Relaxed structures: Pt2CoRu5Al8

Biaxial strain was applied to Pt2CoRu5Al8 in the (100) plane. Positive strain is tensile. Indices refer to the conventional cell of the ordered crystal (I4/mmm). On the tetragonal axes of the simpler crystal in which Co and Ru aren't told apart, (100) is of the type {110}. The atoms and the rest of the lattice relaxed, so that the only stress is the imposed one.

Pt2CoRu5Al8 (I4/mmm), -2% biaxial strain in the (100) plane, relaxed in r2SCAN (VASP):
{"group": "Immm", "cell": {"a": 4.15, "b": 4.291, "c": 23.176}, "sites": [["Al", "4j", 0, 0.5, 0.0606], ["Al", "4j", 0, 0.5, 0.1819], ["Al", "4j", 0, 0.5, 0.3183], ["Al", "4j", 0, 0.5, 0.4399], ["Co", "2a", 0, 0, 0], ["Pt", "4i", 0, 0, 0.2496], ["Ru", "2c", 0, 0, 0.5], ["Ru", "4i", 0, 0, 0.1228], ["Ru", "4i", 0, 0, 0.3758]]}

Pt2CoRu5Al8 (I4/mmm), -2% biaxial strain in the (100) plane, relaxed in PBEsol (VASP):
{"group": "Immm", "cell": {"a": 4.141, "b": 4.285, "c": 23.142}, "sites": [["Al", "4j", 0, 0.5, 0.0606], ["Al", "4j", 0, 0.5, 0.1822], ["Al", "4j", 0, 0.5, 0.318], ["Al", "4j", 0, 0.5, 0.4399], ["Co", "2a", 0, 0, 0], ["Pt", "4i", 0, 0, 0.2496], ["Ru", "2c", 0, 0, 0.5], ["Ru", "4i", 0, 0, 0.123], ["Ru", "4i", 0, 0, 0.3759]]}

Pt2CoRu5Al8 (I4/mmm), -1% biaxial strain in the (100) plane, relaxed in r2SCAN (VASP):
{"group": "Immm", "cell": {"a": 4.192, "b": 4.263, "c": 23.413}, "sites": [["Al", "4j", 0, 0.5, 0.0605], ["Al", "4j", 0, 0.5, 0.1817], ["Al", "4j", 0, 0.5, 0.3184], ["Al", "4j", 0, 0.5, 0.4398], ["Co", "2a", 0, 0, 0], ["Pt", "4i", 0, 0, 0.2496], ["Ru", "2c", 0, 0, 0.5], ["Ru", "4i", 0, 0, 0.1229], ["Ru", "4i", 0, 0, 0.3759]]}

Pt2CoRu5Al8 (I4/mmm), -1% biaxial strain in the (100) plane, relaxed in PBEsol (VASP):
{"group": "Immm", "cell": {"a": 4.184, "b": 4.255, "c": 23.378}, "sites": [["Al", "4j", 0, 0.5, 0.0605], ["Al", "4j", 0, 0.5, 0.182], ["Al", "4j", 0, 0.5, 0.3181], ["Al", "4j", 0, 0.5, 0.4398], ["Co", "2a", 0, 0, 0], ["Pt", "4i", 0, 0, 0.2497], ["Ru", "2c", 0, 0, 0.5], ["Ru", "4i", 0, 0, 0.1231], ["Ru", "4i", 0, 0, 0.376]]}

Pt2CoRu5Al8 (I4/mmm), +1% biaxial strain in the (100) plane, relaxed in r2SCAN (VASP):
{"group": "Immm", "cell": {"a": 4.206, "b": 4.277, "c": 23.886}, "sites": [["Al", "4j", 0, 0.5, 0.0605], ["Al", "4j", 0, 0.5, 0.1815], ["Al", "4j", 0, 0.5, 0.3186], ["Al", "4j", 0, 0.5, 0.4398], ["Co", "2a", 0, 0, 0], ["Pt", "4i", 0, 0, 0.2497], ["Ru", "2c", 0, 0, 0.5], ["Ru", "4i", 0, 0, 0.1231], ["Ru", "4i", 0, 0, 0.3759]]}

Pt2CoRu5Al8 (I4/mmm), +1% biaxial strain in the (100) plane, relaxed in PBEsol (VASP):
{"group": "Immm", "cell": {"a": 4.197, "b": 4.268, "c": 23.851}, "sites": [["Al", "4j", 0, 0.5, 0.0604], ["Al", "4j", 0, 0.5, 0.1818], ["Al", "4j", 0, 0.5, 0.3183], ["Al", "4j", 0, 0.5, 0.4398], ["Co", "2a", 0, 0, 0], ["Pt", "4i", 0, 0, 0.2498], ["Ru", "2c", 0, 0, 0.5], ["Ru", "4i", 0, 0, 0.1232], ["Ru", "4i", 0, 0, 0.376]]}

Pt2CoRu5Al8 (I4/mmm), +2% biaxial strain in the (100) plane, relaxed in r2SCAN (VASP):
{"group": "Immm", "cell": {"a": 4.178, "b": 4.319, "c": 24.122}, "sites": [["Al", "4j", 0, 0.5, 0.0606], ["Al", "4j", 0, 0.5, 0.1814], ["Al", "4j", 0, 0.5, 0.3188], ["Al", "4j", 0, 0.5, 0.4399], ["Co", "2a", 0, 0, 0], ["Pt", "4i", 0, 0, 0.2497], ["Ru", "2c", 0, 0, 0.5], ["Ru", "4i", 0, 0, 0.1231], ["Ru", "4i", 0, 0, 0.376]]}

Pt2CoRu5Al8 (I4/mmm), +2% biaxial strain in the (100) plane, relaxed in PBEsol (VASP):
{"group": "Immm", "cell": {"a": 4.168, "b": 4.311, "c": 24.087}, "sites": [["Al", "4j", 0, 0.5, 0.0605], ["Al", "4j", 0, 0.5, 0.1818], ["Al", "4j", 0, 0.5, 0.3184], ["Al", "4j", 0, 0.5, 0.44], ["Co", "2a", 0, 0, 0], ["Pt", "4i", 0, 0, 0.2498], ["Ru", "2c", 0, 0, 0.5], ["Ru", "4i", 0, 0, 0.1233], ["Ru", "4i", 0, 0, 0.3761]]}

Pt2CoRu5Al8 (I4/mmm), +2% biaxial strain in the (100) plane, other dimensions held, relaxed in r2SCAN (VASP):
{"group": "Immm", "cell": {"a": 4.234, "b": 4.319, "c": 24.122}, "sites": [["Al", "4j", 0, 0.5, 0.0606], ["Al", "4j", 0, 0.5, 0.1813], ["Al", "4j", 0, 0.5, 0.3188], ["Al", "4j", 0, 0.5, 0.4397], ["Co", "2a", 0, 0, 0], ["Pt", "4i", 0, 0, 0.2497], ["Ru", "2c", 0, 0, 0.5], ["Ru", "4i", 0, 0, 0.1232], ["Ru", "4i", 0, 0, 0.3759]]}

Pt2CoRu5Al8 (I4/mmm), +2% biaxial strain in the (100) plane, other dimensions held, relaxed in PBEsol (VASP):
{"group": "Immm", "cell": {"a": 4.226, "b": 4.311, "c": 24.087}, "sites": [["Al", "4j", 0, 0.5, 0.0606], ["Al", "4j", 0, 0.5, 0.1817], ["Al", "4j", 0, 0.5, 0.3184], ["Al", "4j", 0, 0.5, 0.4397], ["Co", "2a", 0, 0, 0], ["Pt", "4i", 0, 0, 0.2498], ["Ru", "2c", 0, 0, 0.5], ["Ru", "4i", 0, 0, 0.1234], ["Ru", "4i", 0, 0, 0.376]]}
